Relaxed structures: NbIrNiZn

In NbIrNiZn, one Ni atom in 8 was replaced by Li, Co or Cu. All runs used one cell of 32 atoms, in which the atoms and the lattice relaxed.

NbIrNiZn (I-4m2), relaxed in PBEsol:
{"group": "I-4m2", "cell": {"a": 3.866, "c": 7.334}, "sites": [["Ir", "2d", 0, 0.5, 0.75], ["Nb", "2a", 0, 0, 0], ["Ni", "2c", 0, 0.5, 0.25], ["Zn", "2b", 0, 0, 0.5]]}

Li substituting for Ni in NbIrNiZn (I-4m2), 1 in 8, relaxed in r2SCAN:
{"group": "I-4m2", "cell": {"a": 7.87, "c": 14.447}, "sites": [["Ir", "2c", 0, 0.5, 0.25], ["Ir", "2d", 0, 0.5, 0.75], ["Ir", "4e", 0, 0, 0.2433], ["Ir", "8g", 0.2444, 0.2444, 0.5], ["Li", "2a", 0, 0, 0], ["Nb", "8i", 0, 0.2471, 0.3724], ["Nb", "8i", 0, 0.2574, 0.8784], ["Ni", "2b", 0, 0, 0.5], ["Ni", "4f", 0, 0.5, 0.0035], ["Ni", "8h", 0.2497, 0.2503, 0.75], ["Zn", "8i", 0, 0.2462, 0.6286], ["Zn", "8i", 0, 0.2502, 0.1223]]}

Li substituting for Ni in NbIrNiZn (I-4m2), 1 in 8, relaxed in PBEsol:
{"group": "I-4m2", "cell": {"a": 7.794, "c": 14.504}, "sites": [["Ir", "2c", 0, 0.5, 0.25], ["Ir", "2d", 0, 0.5, 0.75], ["Ir", "4e", 0, 0, 0.2437], ["Ir", "8g", 0.2442, 0.2442, 0.5], ["Li", "2a", 0, 0, 0], ["Nb", "8i", 0, 0.2476, 0.3723], ["Nb", "8i", 0, 0.2575, 0.8783], ["Ni", "2b", 0, 0, 0.5], ["Ni", "4f", 0, 0.5, 0.0034], ["Ni", "8h", 0.2497, 0.2503, 0.75], ["Zn", "8i", 0, 0.2461, 0.6285], ["Zn", "8i", 0, 0.2498, 0.1221]]}

Co substituting for Ni in NbIrNiZn (I-4m2), 1 in 8, relaxed in r2SCAN:
{"group": "I-4m2", "cell": {"a": 7.806, "c": 14.597}, "sites": [["Co", "2a", 0, 0, 0], ["Ir", "2c", 0, 0.5, 0.25], ["Ir", "2d", 0, 0.5, 0.75], ["Ir", "4e", 0, 0, 0.2504], ["Ir", "8g", 0.2487, 0.2487, 0.5], ["Nb", "8i", 0, 0.2471, 0.8766], ["Nb", "8i", 0, 0.2493, 0.3748], ["Ni", "2b", 0, 0, 0.5], ["Ni", "4f", 0, 0.5, 0.5003], ["Ni", "8h", 0.2499, 0.2501, 0.75], ["Zn", "8i", 0, 0.2507, 0.1243], ["Zn", "8i", 0, 0.2515, 0.6254]]}

Co substituting for Ni in NbIrNiZn (I-4m2), 1 in 8, relaxed in PBEsol:
{"group": "I-4m2", "cell": {"a": 7.739, "c": 14.627}, "sites": [["Co", "2a", 0, 0, 0], ["Ir", "2c", 0, 0.5, 0.25], ["Ir", "2d", 0, 0.5, 0.75], ["Ir", "4e", 0, 0, 0.2504], ["Ir", "8g", 0.2488, 0.2488, 0.5], ["Nb", "8i", 0, 0.247, 0.8765], ["Nb", "8i", 0, 0.2493, 0.3749], ["Ni", "2b", 0, 0, 0.5], ["Ni", "4f", 0, 0.5, 0.5004], ["Ni", "8h", 0.2499, 0.2501, 0.75], ["Zn", "8i", 0, 0.2508, 0.1244], ["Zn", "8i", 0, 0.2515, 0.6254]]}

Cu substituting for Ni in NbIrNiZn (I-4m2), 1 in 8, relaxed in r2SCAN:
{"group": "I-4m2", "cell": {"a": 7.824, "c": 14.604}, "sites": [["Cu", "2a", 0, 0, 0], ["Ir", "2c", 0, 0.5, 0.25], ["Ir", "2d", 0, 0.5, 0.75], ["Ir", "4e", 0, 0, 0.2474], ["Ir", "8g", 0.2471, 0.2471, 0.5], ["Nb", "8i", 0, 0.2491, 0.3736], ["Nb", "8i", 0, 0.2547, 0.8759], ["Ni", "2b", 0, 0, 0.5], ["Ni", "4f", 0, 0.5, 0.0016], ["Ni", "8h", 0.2499, 0.2501, 0.75], ["Zn", "8i", 0, 0.2479, 0.6266], ["Zn", "8i", 0, 0.2497, 0.1241]]}

Cu substituting for Ni in NbIrNiZn (I-4m2), 1 in 8, relaxed in PBEsol:
{"group": "I-4m2", "cell": {"a": 7.747, "c": 14.665}, "sites": [["Cu", "2a", 0, 0, 0], ["Ir", "2c", 0, 0.5, 0.25], ["Ir", "2d", 0, 0.5, 0.75], ["Ir", "4e", 0, 0, 0.2477], ["Ir", "8g", 0.2475, 0.2475, 0.5], ["Nb", "8i", 0, 0.2494, 0.3737], ["Nb", "8i", 0, 0.2547, 0.8756], ["Ni", "2b", 0, 0, 0.5], ["Ni", "4f", 0, 0.5, 0.0014], ["Ni", "8h", 0.2499, 0.2501, 0.75], ["Zn", "8i", 0, 0.2479, 0.6263], ["Zn", "8i", 0, 0.2496, 0.1244]]}
